Relaxed structures: Ta4W3Ru

The Ru and W atoms of Ta4W3Ru were arranged in different patterns on the sites that they share. All patterns used one cell of 16 atoms with 8 of these sites, and the atoms and the lattice relaxed.

Ta4W3Ru (Pmmm), relaxed in r2SCAN (VASP):
{"group": "Pmmm", "cell": {"a": 3.211, "b": 4.546, "c": 9.087}, "sites": [["Ru", "1h", 0.5, 0.5, 0.5], ["Ta", "1a", 0, 0, 0], ["Ta", "1c", 0, 0, 0.5], ["Ta", "2r", 0, 0.5, 0.2523], ["W", "1f", 0.5, 0.5, 0], ["W", "2s", 0.5, 0, 0.2529]]}

Ta4W3Ru (Pmmm), relaxed in PBEsol (VASP):
{"group": "Pmmm", "cell": {"a": 3.19, "b": 4.521, "c": 9.027}, "sites": [["Ru", "1h", 0.5, 0.5, 0.5], ["Ta", "1a", 0, 0, 0], ["Ta", "1c", 0, 0, 0.5], ["Ta", "2r", 0, 0.5, 0.2525], ["W", "1f", 0.5, 0.5, 0], ["W", "2s", 0.5, 0, 0.2528]]}

Ta4W3Ru (Fmmm), relaxed in PBEsol (VASP):
{"group": "Fmmm", "cell": {"a": 6.382, "b": 9.038, "c": 18.054}, "sites": [["Ru", "8i", 0, 0, 0.1247], ["Ta", "8d", 0.25, 0, 0.25], ["Ta", "8g", 0.2496, 0, 0.5], ["Ta", "16j", 0.25, 0.25, 0.1249], ["W", "8c", 0, 0.25, 0.25], ["W", "8h", 0, 0.2487, 0.5], ["W", "8i", 0, 0, 0.3747]]}

Ta4W3Ru (C2/m), relaxed in PBEsol (VASP):
{"group": "C2/m", "cell": {"a": 9.036, "b": 6.383, "c": 10.097, "beta": 116.56}, "sites": [["Ru", "4i", 0.1865, 0.5, 0.6228], ["Ta", "8j", 0.063, 0.2502, 0.3764], ["Ta", "8j", 0.188, 0.2501, 0.1261], ["W", "4i", 0.0607, 0.5, 0.8727], ["W", "4i", 0.063, 0, 0.8747], ["W", "4i", 0.1859, 0, 0.6236]]}
